Crystal record: Zr2In2C (R-3m)

The starting structure is a calculated one from the Alexandria database (agm005847274).

Structure relaxed by r2SCAN in our DFT code. Also run on that structure: RPA@r2SCAN (VASP). Relaxed separately: PBEsol (our DFT code) and the machine-learned potential PET-OMAD-S.

Computing times, on virtual CPUs of a shared AMD EPYC server
Method | k-points | One run
r2SCAN (our DFT code) | 14×14×14 | 1.7 min on 1 CPU
r2SCAN (VASP) | 14×14×14 | not given
PBEsol (our DFT code) | 14×14×14 | 58 s on 1 CPU
v2-sregTM (VASP) | 14×14×14 | not given
r2SCAN+SOC (our DFT code) | 14×14×14 | 1.7 min on 2 CPUs
HSE06 (our DFT code) | 11×11×11 | 37 s on 12 CPUs
HSEsol (our DFT code) | 11×11×11 | 39 s on 12 CPUs
RPA@r2SCAN (VASP) | n/a | not given
PET-OMAD-S | n/a | under 1 s on 1 CPU
One run is the wall time to compute the 5-atom cell from scratch, at fixed geometry with those k-points, plus any analysis of its bands, orbitals and charges, which differs between methods. The RPA's time for a cell covers about twenty starts of its program, on the primitive cell and several k-meshes, which count as one run.

The formation energy's elemental references include diamond-cubic C. The RPA's numerical error is about 5 meV per atom in a crystal with a clear gap and 15 in one without, or at times three times that, so it doesn't resolve smaller differences. The density of states is a broadened average over interpolated bands, and can be 20% or more from the value at the Fermi level itself.

The crystal is trigonal (R-3m). Its primitive cell in extended XYZ format, in Å:
5
Lattice="3.3707 0 0 -1.6854 -2.9191 0 0 1.9461 -10.2527" pbc="T T T"
C 0 0 0
Zr 1.685 -0.973 -1.23
Zr 0 0 -9.023
In 1.685 0.973 -6.532
In 0 -1.946 -3.72

Property | Method and value
Formation energy (eV/atom) | r2SCAN gives −0.672, PBEsol gives −0.600, RPA@r2SCAN gives −0.610, PET-OMAD-S gives −0.619
Volume per atom (Å³) | r2SCAN gives 20.18, PBEsol gives 19.61, PET-OMAD-S gives 19.57
Bulk modulus (GPa) | PBEsol gives 105, PET-OMAD-S gives 94
Density of states at E_F (states/eV per atom) | r2SCAN gives 0.39, PBEsol gives 0.46
Highest phonon at Γ (cm⁻¹) | PBEsol gives 591, PET-OMAD-S gives 586

It has no band gap in r2SCAN, and the states at the Fermi level are mainly Zr d and In p. It has none in HSE06 or HSEsol either.

At 0 K, PET-OMAD-S finds no imaginary vibration in a supercell of 80 atoms.